Relaxed structures: Li2ClI

One point defect at a time was put into Li2ClI: I-on-Cl antisite; I vacancy. The perfect cell has 28 atoms. Its lattice was held, and the atoms relaxed.

A neutral I-on-Cl antisite in Li2ClI (R-3m), 28-atom cell, relaxed in PBE (VASP):
{"group": "R-3", "cell": {"a": 10.548, "c": 19.354}, "sites": [["Cl", "18f", 0.0445, 0.2319, 0.667], ["I", "3a", 0, 0, 0], ["I", "3b", 0, 0, 0.5], ["I", "18f", 0.0512, 0.2397, 0.1671], ["Li", "6c", 0, 0, 0.2617], ["Li", "18f", 0.047, 0.2347, 0.406], ["Li", "18f", 0.0554, 0.2575, 0.9236]]}

A neutral I vacancy in Li2ClI (R-3m), 28-atom cell, spin-polarized, relaxed in PBE (VASP):
{"group": "R-3", "cell": {"a": 10.548, "c": 19.354}, "sites": [["Cl", "3a", 0, 0, 0], ["Cl", "18f", 0.0649, 0.2301, 0.6599], ["I", "18f", 0.052, 0.2433, 0.1683], ["Li", "6c", 0, 0, 0.2667], ["Li", "18f", 0.0436, 0.2049, 0.4179], ["Li", "18f", 0.0454, 0.2433, 0.9295]]}
